Computed properties of BaAu2S2 (I4/mmm)

This crystal was derived from BaCu2S2 (I4/mmm) by replacing Cu by Au.

Method
The geometry is from r2SCAN (VASP, 520 eV cutoff) under symmetry constraints. Single-point runs followed with LDA (Quantum ESPRESSO). Values from PBEsol (VASP) and the machine-learned potential PET-OMat-S follow a separate relaxation.

Computing times, on virtual CPUs of a shared server
Method | k-points | One run
r2SCAN (VASP) | 9×9×9 | not given
r2SCAN (GPAW) | 9×9×9 | 3.1 min on 8 CPUs
PBEsol (VASP) | 9×9×9 | not given
LDA (Quantum ESPRESSO) | 9×9×9 | not given
r2SCAN+rVV10 (VASP) | 9×9×9 | not given
PET-OMat-S | n/a | under 1 s on 1 CPU
One run is the wall time to compute the 5-atom cell from scratch, at fixed geometry with those k-points, plus any analysis of its bands, orbitals and charges, which differs between methods.

A machine-learned potential finds that this structure, once disturbed, distorts and gains at least 238 meV per atom. The density of states is a broadened average over interpolated bands, and can be 20% or more from the value at the Fermi level itself. The formation energy's elemental references include the S8 molecule.

Properties
Property | Method and value
Band gap (eV) | r2SCAN gives 0.20, PBEsol gives 0.00, LDA gives 0.00
Formation energy (eV/atom) | r2SCAN gives −0.758, PBEsol gives −0.676, PET-OMat-S gives −0.611
Volume per atom (Å³) | r2SCAN gives 22.45, PBEsol gives 21.34, PET-OMat-S gives 22.95
Density of states at E_F (states/eV per atom) | PBEsol gives 0.04, LDA gives 0.05
Highest phonon at Γ (cm⁻¹) | PBEsol gives 237, PET-OMat-S gives 212

Stability
At 0 K, PBEsol finds it unstable, with imaginary vibration at the zone centre (down to 119i cm⁻¹).

Structure
The crystal is tetragonal (I4/mmm). Its primitive cell in extended XYZ format, in Å:
5
Lattice="0 -4.0617 0 -4.0617 0 0 2.0308 -2.0308 -6.8055" pbc="T T T"
S 0 -4.062 -5.213
S -2.031 -2.031 -1.592
Au -2.031 -4.062 -3.403
Au 0 -2.031 -3.403
Ba 0 0 0